Crystal record: K2AlF6 (P-3m1)

The starting structure is a calculated one from the Alexandria database (agm002270679).

PBEsol: plane-wave DFT (our DFT code), gave the structure
HSE06: hybrid DFT (our DFT code), relaxed for itself
SevenNet-l3i5: machine-learned potential, relaxed for itself

Computing times, on virtual CPUs of a shared AMD EPYC server
Method | k-points | One run
PBEsol (our DFT code) | 7×7×7 | 19 s on 1 CPU
r2SCAN (VASP) | 7×7×7 | not given
HSE06 (our DFT code) | 7×7×7 | 41 s on 4 CPUs
SevenNet-l3i5 | n/a | under 1 s on 1 CPU
One run is the wall time to compute the 9-atom cell from scratch, at fixed geometry with those k-points, plus any analysis of its bands, orbitals and charges, which differs between methods.

HSE06 tends to make a metal's bands too wide and its moments too large, so a GGA is often nearer to measurement. The density of states is a broadened average over interpolated bands, and can be 20% or more from the value at the Fermi level itself.

The crystal is trigonal (P-3m1). Its primitive cell in POSCAR format:
K2AlF6
1.0
5.6049 0 0
-2.8024 4.854 0
0 0 4.5989
F Al K
6 1 2
Direct
0.1539 0.8461 0.7797
0.8461 0.1539 0.2203
0.1539 0.3079 0.7797
0.8461 0.6921 0.2203
0.6921 0.8461 0.7797
0.3079 0.1539 0.2203
0 0 0
0.3333 0.6667 0.3006
0.6667 0.3333 0.6994

Property | Method and value
Formation energy (eV/atom) | PBEsol gives −2.845, HSE06 gives −2.812, SevenNet-l3i5 gives −2.921
Volume per atom (Å³) | PBEsol gives 13.90, HSE06 gives 14.42, SevenNet-l3i5 gives 14.54
Bulk modulus (GPa) | PBEsol gives 29, SevenNet-l3i5 gives 27
Density of states at E_F (states/eV per atom) | PBEsol gives 1.42, HSE06 gives 0.98
Shear modulus (GPa) | PBEsol gives 12, SevenNet-l3i5 gives 13
Debye temperature from elasticity (K) | PBEsol gives 281, SevenNet-l3i5 gives 292

It has no band gap in PBEsol, and the states at the Fermi level are mainly F p. It has none in HSE06 either. LDA in the program VASP disagrees on the volume per atom, giving 12.49 Å³.

At 0 K, PBEsol finds no imaginary vibration at the zone centre, though HSE06 finds it unstable, with imaginary vibration at the zone centre (down to 126i cm⁻¹).